Relaxed structures from a DFT study of Br on Ge's site in Ge (Fd-3m)

They can include metastable forms and reference structures, such as a clean host or a free molecule. Learned potentials proposed many of the starting structures, and made any amorphous part.

A periodic cell (BrGe53, charge +3), relaxed in r2SCAN:
54
Lattice="8.5147 -8.5147 0 8.5147 0 8.5147 0 -8.5147 8.5147" pbc="T T T"
Ge 4.963 -3.54 2.143
Ge 7.599 -6.193 2.347
Ge 2.324 -0.9 2.338
Ge 3.539 -4.974 3.523
Ge 9.152 -10.667 3.575
Ge 6.355 -7.885 3.581
Ge 4.983 -6.349 4.942
Ge 7.778 -3.554 4.945
Ge 2.163 -3.532 4.936
Ge 4.955 -0.739 4.94
Ge 7.801 -9.232 5.014
Ge 10.645 -6.381 5.008
Ge 9.19 -13.438 6.335
Ge 3.597 -7.853 6.339
Ge 6.381 -10.66 6.411
Ge 12.053 -10.631 6.385
Ge 9.225 -7.805 6.402
Ge 6.405 -4.976 6.388
Ge 2.35 -6.174 7.6
Ge 7.589 -0.921 7.61
Ge 7.825 -12.047 7.814
Ge 5.001 -9.209 7.811
Ge 10.641 -9.223 7.796
Ge 7.813 -6.387 7.799
Ge 13.455 -6.401 7.816
Ge 10.63 -3.568 7.812
Ge 4.973 -3.546 7.758
Br 9.216 -16.28 9.029
Ge 6.354 -13.451 9.18
Ge 3.574 -10.66 9.173
Ge 9.233 -10.628 9.224
Ge 6.411 -7.798 9.226
Ge 12.043 -7.812 9.227
Ge 9.221 -4.979 9.226
Ge 12.107 -13.441 9.304
Ge 14.86 -10.681 9.311
Ge 10.646 -12.02 10.64
Ge 7.815 -9.221 10.624
Ge 13.428 -9.229 10.645
Ge 5.017 -6.385 10.642
Ge 10.638 -6.39 10.626
Ge 7.8 -3.596 10.646
Ge 6.398 -10.63 12.039
Ge 9.226 -7.805 12.041
Ge 12.089 -16.246 12.09
Ge 14.894 -13.477 12.106
Ge 9.295 -13.449 12.094
Ge 12.066 -10.655 12.104
Ge 13.479 -12.066 13.507
Ge 10.63 -9.209 13.45
Ge 7.822 -6.403 13.456
Ge 14.855 -16.277 14.856
Ge 12.069 -13.476 14.926
Ge 9.271 -10.679 14.858

A periodic cell (BrGe53, charge +1), relaxed in r2SCAN:
54
Lattice="8.5147 -8.5147 0 8.5147 0 8.5147 0 -8.5147 8.5147" pbc="T T T"
Ge 4.963 -3.538 2.157
Ge 7.605 -6.164 2.3
Ge 2.299 -0.871 2.261
Ge 9.213 -10.66 3.574
Ge 6.353 -7.806 3.584
Ge 3.536 -4.969 3.554
Ge 7.806 -9.217 4.971
Ge 4.946 -6.367 4.985
Ge 10.634 -6.39 4.972
Ge 2.137 -3.554 4.976
Ge 7.787 -3.522 4.981
Ge 4.978 -0.716 4.971
Ge 9.169 -13.458 6.364
Ge 6.38 -10.635 6.388
Ge 12.061 -10.634 6.392
Ge 3.554 -7.849 6.376
Ge 9.216 -7.799 6.396
Ge 6.381 -4.956 6.398
Ge 7.686 -0.821 7.647
Ge 2.234 -6.261 7.665
Ge 7.793 -12.041 7.808
Ge 4.976 -9.227 7.814
Ge 10.639 -9.218 7.793
Ge 7.799 -6.379 7.797
Ge 13.464 -6.383 7.809
Ge 10.646 -3.562 7.812
Ge 4.959 -3.54 7.803
Ge 6.338 -13.435 9.211
Ge 3.576 -10.674 9.218
Ge 9.22 -10.627 9.221
Ge 6.386 -7.793 9.225
Ge 12.046 -7.802 9.225
Ge 9.214 -4.968 9.226
Br 9.189 -16.263 9.273
Ge 12.065 -13.463 9.275
Ge 14.887 -10.641 9.265
Ge 10.623 -12.037 10.647
Ge 7.797 -9.219 10.626
Ge 13.461 -9.204 10.646
Ge 4.974 -6.392 10.649
Ge 10.642 -6.374 10.63
Ge 7.81 -3.552 10.645
Ge 9.219 -7.798 12.038
Ge 12.082 -16.31 12.09
Ge 14.887 -13.465 12.07
Ge 9.233 -13.44 12.105
Ge 6.395 -10.626 12.064
Ge 12.063 -10.641 12.075
Ge 10.63 -9.214 13.446
Ge 7.8 -6.384 13.44
Ge 13.473 -12.057 13.489
Ge 14.883 -16.276 14.878
Ge 12.058 -13.482 14.903
Ge 9.267 -10.655 14.887

A periodic cell (BrGe53, charge -1), relaxed in r2SCAN:
54
Lattice="8.5147 -8.5147 0 8.5147 0 8.5147 0 -8.5147 8.5147" pbc="T T T"
Br 9.251 -7.777 2.096
Ge 4.965 -3.547 2.133
Ge 7.478 -6.058 2.398
Ge 2.455 -1.034 2.394
Ge 3.531 -4.982 3.539
Ge 9.229 -10.772 3.603
Ge 6.255 -7.8 3.602
Ge 7.816 -9.213 4.903
Ge 10.633 -6.397 4.901
Ge 4.882 -6.378 5.026
Ge 2.136 -3.632 5.027
Ge 7.795 -3.46 5.031
Ge 5.053 -0.719 5.029
Ge 6.387 -10.646 6.302
Ge 9.226 -7.804 6.348
Ge 9.204 -13.578 6.386
Ge 12.092 -10.672 6.389
Ge 3.451 -7.829 6.381
Ge 6.356 -4.939 6.389
Ge 7.819 -12.053 7.72
Ge 4.977 -9.214 7.717
Ge 13.475 -6.395 7.721
Ge 10.632 -3.556 7.721
Ge 10.65 -9.227 7.752
Ge 1.732 -6.786 7.833
Ge 7.802 -6.381 7.752
Ge 4.966 -3.549 7.875
Ge 11.891 -13.654 9.041
Ge 15.075 -10.466 9.039
Ge 6.323 -13.414 9.133
Ge 3.613 -10.706 9.131
Ge 9.216 -10.644 9.178
Ge 6.385 -7.816 9.176
Ge 12.066 -7.791 9.178
Ge 9.235 -4.963 9.18
Ge 10.638 -12.111 10.53
Ge 13.527 -9.218 10.532
Ge 4.921 -6.392 10.53
Ge 7.81 -3.498 10.532
Ge 7.808 -9.222 10.596
Ge 10.639 -6.39 10.597
Ge 14.879 -13.459 11.926
Ge 12.084 -10.665 11.927
Ge 9.223 -7.806 12.032
Ge 12.199 -16.325 12.12
Ge 9.22 -13.346 12.124
Ge 6.402 -10.627 12.053
Ge 13.481 -12.064 13.377
Ge 10.682 -9.269 13.369
Ge 7.763 -6.345 13.369
Ge 12.063 -13.48 14.82
Ge 14.998 -16.301 14.901
Ge 9.24 -10.545 14.907
Ge 8.206 -8.82 16.353

A periodic cell (BrGe53, charge -3), relaxed in r2SCAN:
54
Lattice="8.5147 -8.5147 0 8.5147 0 8.5147 0 -8.5147 8.5147" pbc="T T T"
Ge 2.218 -0.791 1.945
Br 8.97 -7.492 2.16
Ge 5.156 -3.74 2.203
Ge 7.139 -5.712 2.626
Ge 9.302 -10.641 3.477
Ge 6.199 -7.763 3.642
Ge 3.543 -5.002 3.594
Ge 7.815 -9.199 4.84
Ge 10.624 -6.395 4.843
Ge 2.111 -3.555 4.955
Ge 4.985 -0.692 4.959
Ge 4.819 -6.437 5.133
Ge 7.849 -3.399 5.142
Ge 6.416 -10.627 6.276
Ge 9.214 -7.791 6.322
Ge 9.294 -13.588 6.36
Ge 12.096 -10.674 6.374
Ge 6.346 -4.934 6.415
Ge 3.426 -7.862 6.502
Ge 7.862 -12.058 7.641
Ge 13.487 -6.437 7.641
Ge 10.646 -9.22 7.735
Ge 4.962 -9.309 7.767
Ge 7.799 -6.386 7.774
Ge 10.719 -3.552 7.763
Ge 1.73 -6.783 7.948
Ge 4.954 -3.544 7.896
Ge 8.214 -0.296 7.973
Ge 11.902 -13.643 9.042
Ge 6.431 -13.517 8.983
Ge 15.062 -10.482 9.036
Ge 9.218 -10.655 9.168
Ge 6.365 -7.833 9.185
Ge 12.08 -7.789 9.169
Ge 9.245 -4.951 9.185
Ge 3.699 -10.809 9.296
Ge 10.638 -12.118 10.546
Ge 13.54 -9.215 10.544
Ge 7.804 -9.239 10.612
Ge 4.901 -6.398 10.555
Ge 10.651 -6.388 10.612
Ge 7.814 -3.481 10.552
Ge 14.903 -13.482 11.919
Ge 12.078 -10.654 11.947
Ge 12.067 -16.4 12.001
Ge 6.419 -10.646 12.108
Ge 9.236 -7.821 12.05
Ge 9.188 -13.288 12.172
Ge 13.498 -12.076 13.372
Ge 10.682 -9.274 13.434
Ge 7.778 -6.359 13.4
Ge 12.053 -13.508 14.792
Ge 15.015 -16.389 14.883
Ge 9.269 -10.519 15.035

A periodic cell (BrGe53, charge -2, atomic moments summing to 0.5 μB), relaxed in r2SCAN:
54
Lattice="8.5147 -8.5147 0 8.5147 0 8.5147 0 -8.5147 8.5147" pbc="T T T"
Br 9.254 -7.782 2.125
Ge 4.968 -3.545 2.106
Ge 7.465 -6.038 2.385
Ge 2.48 -1.058 2.39
Ge 3.542 -4.973 3.54
Ge 9.238 -10.776 3.599
Ge 6.255 -7.787 3.594
Ge 7.817 -9.212 4.875
Ge 10.636 -6.398 4.874
Ge 4.881 -6.392 5.027
Ge 2.123 -3.636 5.03
Ge 7.809 -3.455 5.039
Ge 5.062 -0.707 5.039
Ge 6.396 -10.637 6.295
Ge 9.227 -7.804 6.333
Ge 9.228 -13.592 6.402
Ge 12.097 -10.68 6.386
Ge 3.439 -7.805 6.397
Ge 6.35 -4.934 6.386
Ge 7.824 -12.056 7.711
Ge 4.974 -9.209 7.708
Ge 10.652 -9.227 7.744
Ge 7.802 -6.38 7.744
Ge 13.48 -6.395 7.715
Ge 10.629 -3.55 7.715
Ge 1.731 -6.787 7.895
Ge 4.962 -3.553 7.887
Ge 8.215 -0.298 7.916
Ge 11.893 -13.653 9.034
Ge 15.071 -10.473 9.029
Ge 6.336 -13.421 9.123
Ge 3.606 -10.695 9.12
Ge 9.219 -10.645 9.176
Ge 6.384 -7.814 9.175
Ge 12.07 -7.793 9.178
Ge 9.233 -4.962 9.18
Ge 10.642 -12.113 10.536
Ge 13.532 -9.222 10.538
Ge 4.918 -6.391 10.536
Ge 7.805 -3.498 10.537
Ge 7.805 -9.226 10.598
Ge 10.645 -6.385 10.6
Ge 14.884 -13.467 11.936
Ge 12.079 -10.659 11.936
Ge 9.224 -7.805 12.032
Ge 12.205 -16.34 12.119
Ge 9.21 -13.343 12.122
Ge 6.396 -10.634 12.059
Ge 13.481 -12.064 13.381
Ge 10.675 -9.263 13.389
Ge 7.769 -6.353 13.389
Ge 12.055 -13.487 14.816
Ge 15.016 -16.323 14.927
Ge 9.217 -10.528 14.93

A periodic cell (BrGe53, atomic moments summing to 0.5 μB), relaxed in r2SCAN:
54
Lattice="8.5147 -8.5147 0 8.5147 0 8.5147 0 -8.5147 8.5147" pbc="T T T"
Br 8.739 -8.289 1.328
Ge 4.987 -3.506 2.131
Ge 7.595 -6.132 2.326
Ge 2.367 -0.913 2.33
Ge 3.559 -4.941 3.537
Ge 9.228 -10.698 3.592
Ge 6.321 -7.782 3.588
Ge 7.833 -9.181 4.927
Ge 10.663 -6.348 4.947
Ge 4.924 -6.367 4.981
Ge 2.133 -3.578 4.984
Ge 7.805 -3.496 4.973
Ge 5 -0.689 4.974
Ge 9.283 -13.5 6.433
Ge 6.415 -10.599 6.35
Ge 12.066 -10.628 6.365
Ge 9.243 -7.769 6.364
Ge 3.516 -7.733 6.427
Ge 6.383 -4.947 6.365
Ge 7.669 -0.837 7.637
Ge 7.85 -12.014 7.749
Ge 5 -9.163 7.747
Ge 10.658 -9.194 7.771
Ge 7.818 -6.354 7.769
Ge 13.497 -6.337 7.786
Ge 4.92 -3.576 7.771
Ge 10.673 -3.52 7.785
Ge 1.955 -6.547 7.909
Ge 11.996 -13.533 9.144
Ge 6.393 -13.386 9.178
Ge 14.838 -10.694 9.182
Ge 3.624 -10.621 9.171
Ge 9.239 -10.604 9.209
Ge 6.409 -7.774 9.207
Ge 12.076 -7.768 9.193
Ge 9.247 -4.942 9.194
Ge 10.676 -12.035 10.581
Ge 7.83 -9.182 10.621
Ge 13.49 -9.195 10.593
Ge 10.663 -6.353 10.612
Ge 4.978 -6.339 10.582
Ge 7.82 -3.528 10.594
Ge 14.916 -13.453 12.028
Ge 12.079 -10.614 12.027
Ge 9.248 -7.765 12.048
Ge 12.13 -16.259 12.069
Ge 9.268 -13.394 12.07
Ge 6.415 -10.594 12.053
Ge 13.513 -12.019 13.435
Ge 10.701 -9.165 13.443
Ge 7.849 -6.314 13.447
Ge 14.928 -16.235 14.862
Ge 12.096 -13.432 14.869
Ge 9.297 -10.605 14.856

A periodic cell (BrGe53, charge +1), relaxed in r2SCAN:
54
Lattice="8.5147 -8.5147 0 8.5147 0 8.5147 0 -8.5147 8.5147" pbc="T T T"
Br 8.893 -8.125 1.049
Ge 4.964 -3.548 2.151
Ge 7.593 -6.171 2.309
Ge 2.338 -0.924 2.308
Ge 9.217 -10.696 3.585
Ge 6.337 -7.81 3.583
Ge 3.537 -4.977 3.553
Ge 7.821 -9.209 4.951
Ge 4.936 -6.378 4.982
Ge 10.645 -6.381 4.962
Ge 2.135 -3.584 4.986
Ge 7.788 -3.542 4.972
Ge 4.968 -0.726 4.971
Ge 9.204 -13.496 6.414
Ge 6.398 -10.63 6.369
Ge 12.053 -10.649 6.389
Ge 3.537 -7.82 6.412
Ge 9.23 -7.798 6.384
Ge 6.381 -4.974 6.389
Ge 7.63 -0.889 7.641
Ge 7.812 -12.036 7.793
Ge 4.994 -9.216 7.793
Ge 10.642 -9.22 7.791
Ge 2.148 -6.368 7.783
Ge 7.808 -6.386 7.792
Ge 13.474 -6.38 7.804
Ge 4.941 -3.573 7.78
Ge 10.65 -3.556 7.803
Ge 12.05 -13.493 9.241
Ge 6.356 -13.425 9.199
Ge 3.602 -10.67 9.197
Ge 14.844 -10.701 9.245
Ge 9.226 -10.63 9.225
Ge 6.398 -7.801 9.226
Ge 12.055 -7.801 9.217
Ge 9.229 -4.974 9.217
Ge 10.648 -12.042 10.629
Ge 7.808 -9.22 10.637
Ge 13.467 -9.216 10.626
Ge 4.984 -6.382 10.63
Ge 10.643 -6.386 10.631
Ge 7.813 -3.564 10.627
Ge 12.095 -16.297 12.08
Ge 14.904 -13.478 12.068
Ge 9.247 -13.441 12.081
Ge 6.392 -10.635 12.065
Ge 12.069 -10.639 12.067
Ge 9.227 -7.802 12.058
Ge 13.489 -12.055 13.473
Ge 10.654 -9.21 13.462
Ge 7.817 -6.38 13.463
Ge 14.885 -16.287 14.874
Ge 12.071 -13.475 14.895
Ge 9.263 -10.659 14.871

A periodic cell (BrGe53, charge +1), relaxed in r2SCAN:
54
Lattice="8.5147 -8.5147 0 8.5147 0 8.5147 0 -8.5147 8.5147" pbc="T T T"
Ge 4.968 -3.547 2.131
Ge 7.599 -6.184 2.27
Ge 2.342 -0.917 2.277
Ge 6.353 -7.824 3.55
Ge 3.54 -4.97 3.534
Ge 9.205 -10.669 3.553
Ge 10.62 -6.407 4.935
Ge 7.796 -9.228 4.951
Ge 4.96 -6.373 4.951
Ge 2.139 -3.55 4.955
Ge 7.79 -3.523 4.956
Ge 4.988 -0.72 4.958
Ge 9.175 -13.459 6.341
Ge 3.564 -7.844 6.338
Ge 6.37 -10.652 6.367
Ge 12.065 -10.637 6.375
Ge 9.213 -7.813 6.372
Ge 6.389 -4.963 6.372
Ge 2.281 -6.229 7.62
Ge 7.716 -0.797 7.682
Ge 7.785 -12.057 7.79
Ge 4.968 -9.232 7.79
Ge 10.635 -9.228 7.777
Ge 7.8 -6.388 7.778
Ge 13.449 -6.395 7.781
Ge 10.633 -3.574 7.783
Ge 4.98 -3.534 7.772
Ge 6.328 -13.459 9.188
Ge 12.096 -13.443 9.234
Ge 3.577 -10.698 9.187
Ge 9.216 -10.643 9.2
Ge 14.899 -10.644 9.239
Ge 6.386 -7.807 9.202
Ge 12.046 -7.813 9.211
Ge 9.216 -4.979 9.212
Br 9.433 -16.148 9.357
Ge 10.623 -12.057 10.617
Ge 7.801 -9.227 10.609
Ge 13.457 -9.228 10.625
Ge 4.974 -6.396 10.617
Ge 10.641 -6.387 10.619
Ge 7.804 -3.565 10.625
Ge 6.393 -10.632 12.045
Ge 9.219 -7.807 12.033
Ge 12.098 -16.318 12.075
Ge 9.218 -13.452 12.073
Ge 14.89 -13.484 12.054
Ge 12.052 -10.658 12.052
Ge 10.629 -9.23 13.438
Ge 7.797 -6.398 13.439
Ge 13.466 -12.075 13.464
Ge 14.894 -16.296 14.888
Ge 12.04 -13.5 14.871
Ge 9.247 -10.649 14.887

A periodic cell (BrGe53, atomic moments summing to 0.6 μB), relaxed in r2SCAN:
54
Lattice="8.5147 -8.5147 0 8.5147 0 8.5147 0 -8.5147 8.5147" pbc="T T T"
Br 9.133 -7.879 1.589
Ge 4.963 -3.538 2.125
Ge 2.395 -0.973 2.35
Ge 7.527 -6.099 2.351
Ge 9.225 -10.716 3.593
Ge 6.296 -7.783 3.593
Ge 3.538 -4.963 3.552
Ge 7.81 -9.2 4.926
Ge 10.626 -6.385 4.918
Ge 4.912 -6.366 5.009
Ge 2.13 -3.586 5.006
Ge 7.793 -3.495 4.993
Ge 4.997 -0.707 4.991
Ge 6.382 -10.631 6.337
Ge 9.205 -13.508 6.391
Ge 12.074 -10.648 6.395
Ge 3.505 -7.807 6.393
Ge 9.224 -7.794 6.367
Ge 6.37 -4.94 6.394
Ge 7.855 -0.642 7.741
Ge 7.806 -12.036 7.758
Ge 4.975 -9.21 7.76
Ge 10.642 -9.216 7.776
Ge 2.032 -6.465 7.787
Ge 7.801 -6.374 7.775
Ge 13.461 -6.378 7.76
Ge 10.636 -3.553 7.76
Ge 4.964 -3.539 7.83
Ge 12.009 -13.524 9.16
Ge 6.333 -13.418 9.164
Ge 3.595 -10.683 9.166
Ge 9.217 -10.632 9.204
Ge 14.942 -10.587 9.165
Ge 6.385 -7.8 9.201
Ge 12.056 -7.787 9.205
Ge 9.226 -4.959 9.204
Ge 10.643 -12.065 10.587
Ge 7.8 -9.215 10.618
Ge 13.491 -9.206 10.592
Ge 4.953 -6.377 10.587
Ge 10.64 -6.374 10.622
Ge 7.806 -3.524 10.591
Ge 14.898 -13.471 12.008
Ge 12.06 -10.631 12.009
Ge 9.22 -7.796 12.046
Ge 12.134 -16.311 12.088
Ge 9.218 -13.391 12.089
Ge 6.388 -10.624 12.062
Ge 13.479 -12.052 13.417
Ge 10.655 -9.223 13.436
Ge 7.79 -6.362 13.435
Ge 12.058 -13.471 14.849
Ge 14.919 -16.292 14.887
Ge 9.239 -10.607 14.89

A periodic cell (BrGe53, charge -1), relaxed in r2SCAN:
54
Lattice="8.5147 -8.5147 0 8.5147 0 8.5147 0 -8.5147 8.5147" pbc="T T T"
Br 9.11 -7.951 2.074
Ge 4.965 -3.574 2.115
Ge 7.483 -6.089 2.379
Ge 2.454 -1.058 2.381
Ge 3.534 -5.004 3.534
Ge 9.236 -10.801 3.618
Ge 6.253 -7.818 3.612
Ge 7.812 -9.241 4.91
Ge 10.626 -6.428 4.873
Ge 4.873 -6.402 5.029
Ge 2.137 -3.668 5.035
Ge 7.797 -3.499 4.994
Ge 5.04 -0.745 4.997
Ge 6.382 -10.673 6.301
Ge 9.228 -7.825 6.339
Ge 9.201 -13.614 6.39
Ge 12.097 -10.695 6.378
Ge 3.439 -7.851 6.383
Ge 6.362 -4.958 6.373
Ge 7.816 -12.081 7.714
Ge 4.972 -9.237 7.711
Ge 10.654 -9.249 7.74
Ge 7.805 -6.398 7.739
Ge 13.468 -6.419 7.695
Ge 10.628 -3.581 7.696
Ge 1.715 -6.824 7.847
Ge 4.982 -3.56 7.861
Ge 11.897 -13.67 9.022
Ge 15.084 -10.482 9.025
Ge 6.319 -13.448 9.117
Ge 3.607 -10.735 9.116
Ge 9.217 -10.667 9.163
Ge 6.386 -7.836 9.161
Ge 12.07 -7.812 9.166
Ge 9.238 -4.98 9.168
Ge 10.65 -12.125 10.512
Ge 13.541 -9.229 10.522
Ge 4.929 -6.403 10.513
Ge 7.822 -3.508 10.522
Ge 7.811 -9.241 10.578
Ge 10.645 -6.407 10.582
Ge 14.889 -13.474 11.911
Ge 12.093 -10.678 11.91
Ge 6.402 -10.65 12.03
Ge 9.227 -7.824 12.013
Ge 12.192 -16.344 12.084
Ge 9.227 -13.381 12.082
Ge 13.484 -12.083 13.361
Ge 10.686 -9.286 13.352
Ge 7.768 -6.365 13.353
Ge 12.057 -13.505 14.791
Ge 14.986 -16.325 14.867
Ge 9.237 -10.578 14.87
Ge 8.193 -8.855 16.307

A periodic cell (BrGe127, charge -1), relaxed in r2SCAN:
128
Lattice="11.353 -11.353 0 11.353 0 11.353 0 -11.353 11.353" pbc="T T T"
Br 12.082 -10.625 2.063
Ge 7.793 -6.373 2.15
Ge 4.981 -3.56 2.15
Ge 10.317 -8.898 2.449
Ge 2.455 -1.036 2.45
Ge 6.375 -7.802 3.573
Ge 3.551 -4.978 3.573
Ge 12.068 -13.603 3.651
Ge 9.103 -10.637 3.651
Ge 10.656 -12.05 4.971
Ge 13.472 -9.235 4.971
Ge 4.963 -6.389 4.991
Ge 7.808 -3.545 4.99
Ge 7.731 -9.205 5.06
Ge 10.625 -6.308 5.061
Ge 2.148 -3.621 5.059
Ge 5.045 -0.728 5.061
Ge 12.054 -16.364 6.448
Ge 9.226 -13.481 6.375
Ge 14.922 -13.502 6.434
Ge 6.342 -10.652 6.448
Ge 12.063 -10.642 6.409
Ge 3.538 -7.816 6.406
Ge 9.203 -7.783 6.434
Ge 6.385 -4.967 6.414
Ge 10.634 -14.897 7.805
Ge 7.809 -12.073 7.806
Ge 13.487 -12.066 7.816
Ge 4.929 -9.238 7.845
Ge 10.638 -9.219 7.816
Ge 16.318 -9.212 7.807
Ge 2.116 -6.424 7.845
Ge 13.492 -6.388 7.808
Ge 10.655 -3.508 7.846
Ge 7.845 -0.696 7.845
Ge 7.788 -6.37 7.863
Ge 4.982 -3.563 7.863
Ge 12.073 -19.225 9.226
Ge 9.22 -16.326 9.221
Ge 6.38 -13.487 9.221
Ge 12.059 -13.486 9.233
Ge 3.48 -10.634 9.225
Ge 9.219 -10.647 9.234
Ge 14.905 -10.639 9.234
Ge 12.066 -7.801 9.233
Ge 14.902 -16.359 9.256
Ge 17.777 -13.481 9.256
Ge 6.346 -7.805 9.256
Ge 9.224 -4.929 9.256
Ge 10.675 -17.741 10.606
Ge 7.795 -14.913 10.642
Ge 13.483 -14.908 10.643
Ge 10.64 -12.067 10.649
Ge 16.328 -12.061 10.644
Ge 4.965 -12.032 10.605
Ge 19.162 -9.251 10.606
Ge 7.797 -9.223 10.643
Ge 13.486 -9.218 10.65
Ge 10.644 -6.378 10.644
Ge 16.331 -6.374 10.643
Ge 13.454 -3.543 10.606
Ge 1.777 -9.577 10.669
Ge 4.9 -6.453 10.717
Ge 7.871 -3.481 10.713
Ge 10.994 -0.356 10.672
Ge 14.713 -19.346 11.956
Ge 9.171 -19.102 12.002
Ge 17.74 -16.319 12.047
Ge 3.604 -13.535 12.002
Ge 20.763 -13.295 11.953
Ge 6.386 -16.32 12.088
Ge 12.058 -16.327 12.069
Ge 9.214 -13.492 12.066
Ge 14.903 -13.483 12.065
Ge 6.379 -10.649 12.069
Ge 12.062 -10.643 12.069
Ge 17.748 -10.637 12.069
Ge 9.222 -7.803 12.066
Ge 14.911 -7.795 12.067
Ge 12.069 -4.958 12.068
Ge 13.483 -17.784 13.435
Ge 19.203 -12.064 13.436
Ge 4.923 -9.223 13.435
Ge 10.642 -3.502 13.434
Ge 10.638 -14.905 13.482
Ge 16.327 -14.905 13.476
Ge 7.801 -12.068 13.481
Ge 13.484 -12.063 13.482
Ge 10.642 -9.222 13.482
Ge 16.325 -9.219 13.481
Ge 7.8 -6.379 13.476
Ge 13.487 -6.38 13.481
Ge 17.714 -19.172 14.869
Ge 9.221 -16.309 14.926
Ge 14.888 -16.345 14.868
Ge 20.592 -16.294 14.869
Ge 6.397 -13.484 14.926
Ge 12.058 -13.486 14.902
Ge 17.765 -13.467 14.871
Ge 9.22 -10.648 14.902
Ge 14.905 -10.638 14.903
Ge 12.067 -7.8 14.902
Ge 15.024 -22.004 15.006
Ge 12.055 -19.035 15.007
Ge 16.317 -17.742 16.296
Ge 13.48 -14.924 16.297
Ge 19.163 -14.897 16.296
Ge 10.649 -12.058 16.321
Ge 16.343 -12.059 16.299
Ge 7.783 -9.226 16.298
Ge 13.476 -9.229 16.323
Ge 10.646 -6.362 16.299
Ge 14.901 -19.156 17.732
Ge 20.563 -19.143 17.686
Ge 17.739 -16.32 17.72
Ge 14.915 -13.496 17.686
Ge 17.785 -21.986 17.803
Ge 12.072 -16.273 17.804
Ge 9.234 -13.472 17.758
Ge 12.062 -10.645 17.752
Ge 19.158 -17.737 19.133
Ge 16.322 -14.901 19.133
Ge 13.516 -12.098 19.114
Ge 10.61 -9.19 19.114
Ge 20.644 -22.007 20.581
Ge 17.745 -19.151 20.574
Ge 14.907 -16.313 20.574
Ge 12.05 -13.413 20.583

A periodic cell (BrGe127, charge -3), relaxed in r2SCAN:
128
Lattice="11.353 -11.353 0 11.353 0 11.353 0 -11.353 11.353" pbc="T T T"
Br 11.851 -10.409 2.122
Ge 7.875 -6.456 2.121
Ge 4.981 -3.56 2.124
Ge 2.273 -0.851 2.127
Ge 10.045 -8.626 2.683
Ge 12.133 -13.527 3.564
Ge 6.404 -7.808 3.575
Ge 3.549 -4.957 3.568
Ge 9.079 -10.627 3.686
Ge 10.672 -12.062 4.921
Ge 13.481 -9.253 4.923
Ge 4.974 -6.38 4.968
Ge 2.126 -3.574 5.016
Ge 7.8 -3.557 4.967
Ge 4.994 -0.708 5.021
Ge 7.697 -9.235 5.1
Ge 10.655 -6.278 5.103
Ge 12.074 -16.347 6.427
Ge 9.253 -13.467 6.365
Ge 14.915 -13.498 6.419
Ge 12.062 -10.643 6.381
Ge 3.557 -7.807 6.398
Ge 9.203 -7.785 6.426
Ge 6.387 -4.968 6.415
Ge 6.318 -10.657 6.49
Ge 10.642 -14.898 7.8
Ge 7.815 -12.084 7.807
Ge 13.481 -12.063 7.807
Ge 10.643 -9.224 7.808
Ge 16.318 -9.221 7.802
Ge 2.121 -6.427 7.833
Ge 13.504 -6.397 7.808
Ge 4.974 -3.558 7.85
Ge 7.846 -0.706 7.835
Ge 4.907 -9.242 7.872
Ge 7.794 -6.378 7.86
Ge 10.658 -3.487 7.875
Ge 9.23 -16.322 9.222
Ge 6.4 -13.502 9.226
Ge 12.071 -13.492 9.237
Ge 14.909 -10.651 9.236
Ge 9.223 -10.647 9.234
Ge 12.066 -7.805 9.234
Ge 12.14 -19.261 9.263
Ge 14.909 -16.362 9.252
Ge 17.777 -13.493 9.252
Ge 3.464 -10.618 9.273
Ge 6.348 -7.801 9.263
Ge 9.218 -4.934 9.262
Ge 10.697 -17.758 10.569
Ge 4.968 -12.055 10.592
Ge 10.643 -12.072 10.649
Ge 16.34 -12.068 10.65
Ge 19.181 -9.276 10.572
Ge 7.793 -9.229 10.649
Ge 13.491 -9.225 10.65
Ge 13.475 -3.55 10.592
Ge 7.793 -14.932 10.655
Ge 13.488 -14.922 10.65
Ge 4.906 -6.447 10.724
Ge 10.648 -6.377 10.651
Ge 16.349 -6.376 10.653
Ge 7.864 -3.491 10.722
Ge 1.801 -9.596 10.791
Ge 11.015 -0.375 10.799
Ge 9.24 -19.17 11.943
Ge 14.746 -19.333 11.959
Ge 17.741 -16.323 12.05
Ge 3.622 -13.557 12
Ge 20.75 -13.326 11.956
Ge 6.412 -16.35 12.134
Ge 12.058 -16.346 12.066
Ge 9.218 -13.501 12.071
Ge 14.909 -13.49 12.072
Ge 6.367 -10.655 12.067
Ge 12.065 -10.646 12.075
Ge 17.764 -10.638 12.066
Ge 9.22 -7.804 12.071
Ge 14.917 -7.799 12.07
Ge 12.074 -4.948 12.066
Ge 13.483 -17.801 13.445
Ge 19.219 -12.063 13.445
Ge 10.64 -14.921 13.488
Ge 16.332 -14.913 13.49
Ge 7.794 -12.074 13.48
Ge 13.488 -12.069 13.491
Ge 4.916 -9.236 13.458
Ge 10.642 -9.223 13.491
Ge 16.338 -9.221 13.486
Ge 7.798 -6.381 13.488
Ge 13.491 -6.376 13.481
Ge 10.653 -3.497 13.455
Ge 14.947 -22.069 14.921
Ge 17.721 -19.185 14.878
Ge 14.886 -16.354 14.88
Ge 9.227 -16.342 14.928
Ge 20.603 -16.301 14.876
Ge 6.376 -13.483 14.923
Ge 12.063 -13.497 14.91
Ge 17.772 -13.466 14.88
Ge 9.218 -10.655 14.907
Ge 14.916 -10.644 14.911
Ge 12.073 -7.801 14.909
Ge 12.046 -19.013 15.041
Ge 16.318 -17.757 16.306
Ge 13.487 -14.926 16.319
Ge 19.176 -14.898 16.305
Ge 10.648 -12.067 16.325
Ge 16.343 -12.069 16.32
Ge 7.793 -9.23 16.318
Ge 13.486 -9.23 16.326
Ge 10.647 -6.374 16.317
Ge 14.886 -19.187 17.719
Ge 20.585 -19.167 17.727
Ge 17.749 -16.33 17.722
Ge 9.225 -13.493 17.75
Ge 14.913 -13.497 17.72
Ge 17.767 -22.009 17.785
Ge 12.074 -16.251 17.849
Ge 12.069 -10.653 17.759
Ge 19.166 -17.747 19.144
Ge 16.333 -14.915 19.141
Ge 13.508 -12.094 19.15
Ge 10.636 -9.219 19.162
Ge 20.679 -22.076 20.618
Ge 17.744 -19.165 20.576
Ge 14.921 -16.335 20.579
Ge 12.03 -13.397 20.636
